Relaxed structures: Ta4SnC2P

The outermost plane of Sn on both faces of a (11-20) film of Ta4SnC2P was replaced by Al, Si or Ge. The film has 40 atoms in its cell. They relaxed, at the in-plane lattice that an earlier step gave it.

A (11-20) film of Ta4SnC2P, about 8 Å thick (on the ordered crystal's own axes), relaxed in PBEsol:
40
Lattice="12.6163 0 0 0 5.6109 0 0 0 19.479" pbc="T T F"
P 6.308 1.101 6.296
Sn 0 2.573 6.341
C 3.388 4.672 6.577
C 9.228 4.672 6.577
Ta 2.371 0.855 6.654
Ta 10.246 0.855 6.654
Ta 4.508 2.843 6.672
Ta 8.108 2.843 6.672
Sn 0 5.564 7.96
Ta 4.661 0.032 8.106
Ta 7.956 0.032 8.106
P 6.308 3.752 8.061
C 3.415 1.896 8.178
C 9.201 1.896 8.178
Ta 2.24 3.757 8.166
Ta 10.376 3.757 8.166
Ta 2.334 0.944 9.739
Ta 10.282 0.944 9.739
P 6.308 0.972 9.739
Sn 0 2.705 9.739
Ta 4.622 2.846 9.739
Ta 7.995 2.846 9.739
C 3.419 4.704 9.739
C 9.197 4.704 9.739
C 3.415 1.896 11.301
C 9.201 1.896 11.301
Ta 2.24 3.757 11.313
Ta 10.376 3.757 11.313
Ta 4.661 0.032 11.373
Ta 7.956 0.032 11.373
P 6.308 3.752 11.418
Sn 0 5.564 11.519
Ta 2.371 0.855 12.825
Ta 10.246 0.855 12.825
Ta 4.508 2.843 12.807
Ta 8.108 2.843 12.807
C 3.388 4.672 12.902
C 9.228 4.672 12.902
Sn 0 2.573 13.137
P 6.308 1.101 13.183

A (11-20) film of Ta4SnC2P, about 8 Å thick (on the ordered crystal's own axes), relaxed in r2SCAN:
40
Lattice="12.6163 0 0 0 5.6109 0 0 0 19.479" pbc="T T F"
P 6.308 1.089 6.205
Sn 0 2.533 6.234
Ta 2.39 0.861 6.606
Ta 10.226 0.861 6.606
Ta 4.509 2.835 6.647
Ta 8.107 2.835 6.647
C 3.387 4.662 6.55
C 9.229 4.662 6.55
Sn 0 5.595 7.93
P 6.308 3.756 8.048
Ta 4.656 0.033 8.093
Ta 7.96 0.033 8.093
Ta 2.226 3.759 8.146
Ta 10.39 3.759 8.146
C 3.409 1.903 8.167
C 9.208 1.903 8.167
Ta 2.331 0.955 9.739
P 6.308 0.967 9.739
Ta 10.286 0.955 9.739
Sn 0 2.724 9.739
Ta 4.625 2.852 9.739
Ta 7.992 2.852 9.739
C 3.403 4.702 9.739
C 9.213 4.702 9.739
C 3.409 1.903 11.312
C 9.208 1.903 11.312
Ta 2.226 3.759 11.333
Ta 10.39 3.759 11.333
Ta 4.656 0.033 11.386
Ta 7.96 0.033 11.386
P 6.308 3.756 11.431
Sn 0 5.595 11.548
Ta 4.509 2.835 12.832
Ta 8.107 2.835 12.832
Ta 2.39 0.861 12.873
Ta 10.226 0.861 12.873
C 3.387 4.662 12.928
C 9.229 4.662 12.928
Sn 0 2.533 13.245
P 6.308 1.089 13.274

A (11-20) film of Ta4SnC2P, about 8 Å thick (on the ordered crystal's own axes), with Al for the outermost Sn, relaxed in PBEsol:
40
Lattice="12.6163 0 0 0 5.6109 0 0 0 19.8852" pbc="T T F"
P 6.308 1.114 6.508
C 3.393 4.684 6.783
C 9.224 4.684 6.783
Ta 2.355 0.858 6.881
Ta 10.261 0.858 6.881
Al 0 2.586 6.89
Ta 4.505 2.853 6.869
Ta 8.112 2.853 6.869
Sn 0 5.506 8.109
Ta 4.663 0.036 8.303
Ta 7.953 0.036 8.303
P 6.308 3.749 8.257
C 3.425 1.889 8.385
C 9.192 1.889 8.385
Ta 2.253 3.751 8.369
Ta 10.363 3.751 8.369
Ta 2.316 0.944 9.943
Ta 10.301 0.944 9.943
P 6.308 0.976 9.943
Sn 0 2.697 9.943
Ta 4.625 2.84 9.943
Ta 7.992 2.84 9.943
C 3.428 4.713 9.943
C 9.188 4.713 9.943
C 3.425 1.889 11.5
C 9.192 1.889 11.5
Ta 2.253 3.751 11.516
Ta 10.363 3.751 11.516
Ta 4.663 0.036 11.583
Ta 7.953 0.036 11.583
P 6.308 3.749 11.629
Sn 0 5.506 11.776
Ta 2.355 0.858 13.004
Ta 10.261 0.858 13.004
Al 0 2.586 12.995
Ta 4.505 2.853 13.016
Ta 8.112 2.853 13.016
C 3.393 4.684 13.102
C 9.224 4.684 13.102
P 6.308 1.114 13.377

A (11-20) film of Ta4SnC2P, about 8 Å thick (on the ordered crystal's own axes), with Al for the outermost Sn, relaxed in r2SCAN:
40
Lattice="12.6163 0 0 0 5.6109 0 0 0 19.8852" pbc="T T F"
P 6.308 1.104 6.415
Ta 2.368 0.872 6.844
Ta 10.248 0.872 6.844
Ta 4.494 2.844 6.834
Ta 8.122 2.844 6.834
C 3.389 4.681 6.76
C 9.227 4.681 6.76
Al 0 2.578 6.851
Sn 0 5.519 8.081
P 6.308 3.747 8.237
Ta 4.665 0.038 8.278
Ta 7.951 0.038 8.278
C 3.427 1.893 8.379
C 9.19 1.893 8.379
Ta 2.244 3.748 8.352
Ta 10.372 3.748 8.352
Ta 2.319 0.948 9.943
Ta 10.297 0.948 9.943
P 6.308 0.968 9.943
Sn 0 2.69 9.943
Ta 4.633 2.845 9.943
Ta 7.984 2.845 9.943
C 3.427 4.712 9.943
C 9.189 4.712 9.943
C 3.427 1.893 11.506
C 9.19 1.893 11.506
Ta 2.244 3.748 11.534
Ta 10.372 3.748 11.534
Ta 4.665 0.038 11.607
Ta 7.951 0.038 11.607
P 6.308 3.747 11.648
Sn 0 5.519 11.804
Ta 2.368 0.872 13.041
Ta 10.248 0.872 13.041
Al 0 2.578 13.034
Ta 4.494 2.844 13.051
Ta 8.122 2.844 13.051
C 3.389 4.681 13.125
C 9.227 4.681 13.125
P 6.308 1.104 13.47

A (11-20) film of Ta4SnC2P, about 8 Å thick (on the ordered crystal's own axes), with Si for the outermost Sn, relaxed in PBEsol:
40
Lattice="12.6163 0 0 0 5.6109 0 0 0 19.8852" pbc="T T F"
P 6.308 1.128 6.517
C 3.345 4.695 6.798
C 9.271 4.695 6.798
Ta 2.306 0.899 6.884
Ta 10.31 0.899 6.884
Si 0 2.442 6.921
Ta 4.49 2.861 6.881
Ta 8.126 2.861 6.881
Sn 0 5.531 8.19
Ta 4.644 0.041 8.298
Ta 7.972 0.041 8.298
P 6.308 3.769 8.255
C 3.41 1.9 8.383
C 9.206 1.9 8.383
Ta 2.201 3.736 8.353
Ta 10.415 3.736 8.353
Ta 2.335 0.931 9.943
Ta 10.282 0.931 9.943
P 6.308 0.972 9.943
Sn 0 2.662 9.943
Ta 4.615 2.858 9.943
Ta 8.001 2.858 9.943
C 3.401 4.691 9.943
C 9.216 4.691 9.943
C 3.41 1.9 11.502
C 9.206 1.9 11.502
Ta 2.201 3.736 11.532
Ta 10.415 3.736 11.532
Ta 4.644 0.041 11.587
Ta 7.972 0.041 11.587
P 6.308 3.769 11.63
Sn 0 5.531 11.695
Ta 2.306 0.899 13.001
Ta 10.31 0.899 13.001
Si 0 2.442 12.964
Ta 4.49 2.861 13.004
Ta 8.126 2.861 13.004
C 3.345 4.695 13.087
C 9.271 4.695 13.087
P 6.308 1.128 13.368

A (11-20) film of Ta4SnC2P, about 8 Å thick (on the ordered crystal's own axes), with Si for the outermost Sn, relaxed in r2SCAN:
40
Lattice="12.6163 0 0 0 5.6109 0 0 0 19.8852" pbc="T T F"
P 6.308 1.115 6.425
Ta 2.322 0.911 6.839
Ta 10.294 0.911 6.839
Si 0 2.384 6.815
Ta 4.486 2.851 6.85
Ta 8.131 2.851 6.85
C 3.337 4.683 6.773
C 9.279 4.683 6.773
P 6.308 3.772 8.238
Sn 0 5.567 8.18
Ta 4.641 0.044 8.28
Ta 7.975 0.044 8.28
Ta 2.187 3.739 8.335
Ta 10.429 3.739 8.335
C 3.406 1.911 8.374
C 9.21 1.911 8.374
Ta 2.341 0.941 9.943
Ta 10.276 0.941 9.943
P 6.308 0.965 9.943
Sn 0 2.675 9.943
Ta 4.622 2.867 9.943
Ta 7.994 2.867 9.943
C 3.39 4.688 9.943
C 9.226 4.688 9.943
C 3.406 1.911 11.511
C 9.21 1.911 11.511
Ta 4.641 0.044 11.605
Ta 7.975 0.044 11.605
Ta 2.187 3.739 11.55
Ta 10.429 3.739 11.55
P 6.308 3.772 11.647
Sn 0 5.567 11.706
Ta 2.322 0.911 13.046
Ta 10.294 0.911 13.046
Ta 4.486 2.851 13.036
Ta 8.131 2.851 13.036
Si 0 2.384 13.07
C 3.337 4.683 13.112
C 9.279 4.683 13.112
P 6.308 1.115 13.46

A (11-20) film of Ta4SnC2P, about 8 Å thick (on the ordered crystal's own axes), with Ge for the outermost Sn, relaxed in PBEsol:
40
Lattice="12.6163 0 0 0 5.6109 0 0 0 19.8852" pbc="T T F"
P 6.308 1.121 6.512
Ge 0 2.457 6.803
C 3.352 4.69 6.794
C 9.264 4.69 6.794
Ta 2.323 0.89 6.876
Ta 10.293 0.89 6.876
Ta 4.494 2.857 6.879
Ta 8.122 2.857 6.879
Sn 0 5.54 8.191
Ta 4.648 0.041 8.301
Ta 7.969 0.041 8.301
P 6.308 3.765 8.257
C 3.411 1.9 8.383
C 9.205 1.9 8.383
Ta 2.214 3.742 8.361
Ta 10.402 3.742 8.361
Ta 2.335 0.938 9.943
Ta 10.281 0.938 9.943
P 6.308 0.971 9.943
Sn 0 2.676 9.943
Ta 4.618 2.855 9.943
Ta 7.998 2.855 9.943
C 3.405 4.696 9.943
C 9.211 4.696 9.943
C 3.411 1.9 11.503
C 9.205 1.9 11.503
Ta 2.214 3.742 11.524
Ta 10.402 3.742 11.524
Ta 4.648 0.041 11.585
Ta 7.969 0.041 11.585
P 6.308 3.765 11.629
Sn 0 5.54 11.694
Ta 2.323 0.89 13.01
Ta 10.293 0.89 13.01
Ta 4.494 2.857 13.007
Ta 8.122 2.857 13.007
Ge 0 2.457 13.082
C 3.352 4.69 13.092
C 9.264 4.69 13.092
P 6.308 1.121 13.373

A (11-20) film of Ta4SnC2P, about 8 Å thick (on the ordered crystal's own axes), with Ge for the outermost Sn, relaxed in r2SCAN:
40
Lattice="12.6163 0 0 0 5.6109 0 0 0 19.8852" pbc="T T F"
P 6.308 1.109 6.42
Ge 0 2.395 6.691
Ta 2.339 0.899 6.831
Ta 10.277 0.899 6.831
Ta 4.491 2.848 6.849
Ta 8.125 2.848 6.849
C 3.346 4.679 6.768
C 9.27 4.679 6.768
P 6.308 3.769 8.242
Sn 0 5.573 8.176
Ta 4.645 0.043 8.285
Ta 7.971 0.043 8.285
Ta 2.2 3.747 8.344
Ta 10.416 3.747 8.344
C 3.406 1.91 8.372
C 9.21 1.91 8.372
Ta 2.337 0.949 9.943
Ta 10.279 0.949 9.943
P 6.308 0.966 9.943
Sn 0 2.694 9.943
Ta 4.624 2.863 9.943
Ta 7.992 2.863 9.943
C 3.394 4.694 9.943
C 9.222 4.694 9.943
C 3.406 1.91 11.513
C 9.21 1.91 11.513
Ta 2.2 3.747 11.542
Ta 10.416 3.747 11.542
Ta 4.645 0.043 11.6
Ta 7.971 0.043 11.6
P 6.308 3.769 11.644
Sn 0 5.573 11.709
Ta 4.491 2.848 13.036
Ta 8.125 2.848 13.036
Ta 2.339 0.899 13.054
Ta 10.277 0.899 13.054
C 3.346 4.679 13.117
C 9.27 4.679 13.117
Ge 0 2.395 13.194
P 6.308 1.109 13.465
